Relaxed structures: WCrB

Films of WCrB were cut with (001) or (100) faces. Each has the bulk's composition, and bare surfaces. Indices refer to the conventional cell of the ordered crystal (Pnma). The in-plane lattice was held at the bulk's, and all atoms relaxed.

WCrB (Pnma), relaxed in r2SCAN:
{"group": "Pnma", "cell": {"a": 5.892, "b": 3.055, "c": 7.114}, "sites": [["B", "4c", 0.2364, 0.75, 0.6419], ["Cr", "4c", 0.1391, 0.25, 0.4438], ["W", "4c", 0.031, 0.25, 0.8288]]}

WCrB (Pnma), relaxed in PBEsol:
{"group": "Pnma", "cell": {"a": 5.879, "b": 3.041, "c": 7.088}, "sites": [["B", "4c", 0.2351, 0.75, 0.6429], ["Cr", "4c", 0.1397, 0.25, 0.4439], ["W", "4c", 0.0293, 0.25, 0.8286]]}

WCrB (Pnma), relaxed in r2SCAN+rVV10:
{"group": "Pnma", "cell": {"a": 5.883, "b": 3.049, "c": 7.099}, "sites": [["B", "4c", 0.2364, 0.75, 0.6417], ["Cr", "4c", 0.1391, 0.25, 0.4436], ["W", "4c", 0.0311, 0.25, 0.8288]]}

The (001) surface of WCrB (Pnma), 10.6 Å film, relaxed in r2SCAN:
18
Lattice="5.8922 0 0 0 3.0549 0 0 0 22.5107" pbc="T T F"
W 2.749 2.291 6.679
B 4.318 0.764 6.881
Cr 0.812 0.764 7.274
Cr 5.102 2.291 8.054
B 1.391 2.291 8.665
W 3.119 0.764 8.966
W 0.183 0.764 10.039
B 4.35 2.291 10.242
Cr 2.113 2.291 10.838
Cr 3.78 0.764 11.673
B 1.542 0.764 12.269
W 5.709 2.291 12.472
W 2.774 2.291 13.545
B 4.501 0.764 13.845
Cr 0.79 0.764 14.457
Cr 5.081 2.291 15.237
B 1.575 2.291 15.63
W 3.143 0.764 15.832

The (001) surface of WCrB (Pnma), 10.6 Å film, relaxed in PBEsol:
18
Lattice="5.8789 0 0 0 3.041 0 0 0 22.5107" pbc="T T F"
W 2.736 2.281 6.699
B 4.305 0.76 6.89
Cr 0.798 0.76 7.287
Cr 5.091 2.281 8.065
B 1.381 2.281 8.678
W 3.105 0.76 8.976
W 0.172 0.76 10.045
B 4.333 2.281 10.24
Cr 2.104 2.281 10.839
Cr 3.775 0.76 11.672
B 1.546 0.76 12.271
W 5.707 2.281 12.466
W 2.774 2.281 13.535
B 4.498 0.76 13.832
Cr 0.788 0.76 14.446
Cr 5.081 2.281 15.224
B 1.574 2.281 15.621
W 3.143 0.76 15.812

The (001) surface of WCrB (Pnma), 10.6 Å film, relaxed in r2SCAN+rVV10:
18
Lattice="5.8834 0 0 0 3.0492 0 0 0 22.5107" pbc="T T F"
W 2.744 2.287 6.684
B 4.315 0.762 6.882
Cr 0.81 0.762 7.279
Cr 5.095 2.287 8.06
B 1.389 2.287 8.67
W 3.115 0.762 8.969
W 0.183 0.762 10.042
B 4.344 2.287 10.245
Cr 2.11 2.287 10.838
Cr 3.773 0.762 11.672
B 1.539 0.762 12.266
W 5.7 2.287 12.469
W 2.768 2.287 13.542
B 4.494 0.762 13.841
Cr 0.789 0.762 14.45
Cr 5.074 2.287 15.232
B 1.569 2.287 15.629
W 3.139 0.762 15.826

The (100) surface of WCrB (Pnma), 8.8 Å film, relaxed in r2SCAN:
18
Lattice="3.0549 0 0 0 7.1145 0 0 0 21.6522" pbc="T T F"
B 0.764 2.545 6.72
Cr 2.291 3.987 7.02
W 2.291 1.225 7.738
W 0.764 5.896 8.126
Cr 0.764 3.183 8.708
B 2.291 4.594 9.239
B 0.764 1.021 9.409
Cr 2.291 6.708 10.014
W 2.291 2.334 10.651
W 0.764 4.781 11.001
Cr 0.764 0.407 11.638
B 2.291 6.093 12.243
B 0.764 2.521 12.413
Cr 2.291 3.931 12.944
W 2.291 1.219 13.527
W 0.764 5.89 13.915
Cr 0.764 3.128 14.632
B 2.291 4.569 14.932

The (100) surface of WCrB (Pnma), 8.8 Å film, relaxed in PBEsol:
18
Lattice="3.041 0 0 0 7.0877 0 0 0 21.6522" pbc="T T F"
B 0.76 2.55 6.734
Cr 2.281 3.982 7.042
W 2.281 1.231 7.757
W 0.76 5.885 8.126
Cr 0.76 3.179 8.727
B 2.281 4.594 9.232
B 0.76 1.023 9.422
Cr 2.281 6.686 10.012
W 2.281 2.318 10.659
W 0.76 4.769 10.993
Cr 0.76 0.402 11.641
B 2.281 6.065 12.23
B 0.76 2.494 12.42
Cr 2.281 3.909 12.925
W 2.281 1.203 13.526
W 0.76 5.857 13.895
Cr 0.76 3.106 14.61
B 2.281 4.537 14.918

The (100) surface of WCrB (Pnma), 8.8 Å film, relaxed in r2SCAN+rVV10:
18
Lattice="3.0492 0 0 0 7.099 0 0 0 21.6522" pbc="T T F"
B 0.762 2.539 6.717
Cr 2.287 3.98 7.022
W 2.287 1.219 7.74
W 0.762 5.883 8.13
Cr 0.762 3.174 8.708
B 2.287 4.58 9.244
B 0.762 1.019 9.411
Cr 2.287 6.692 10.015
W 2.287 2.33 10.649
W 0.762 4.769 11.003
Cr 0.762 0.407 11.637
B 2.287 6.08 12.241
B 0.762 2.519 12.409
Cr 2.287 3.925 12.944
W 2.287 1.216 13.523
W 0.762 5.88 13.912
Cr 0.762 3.119 14.63
B 2.287 4.56 14.935
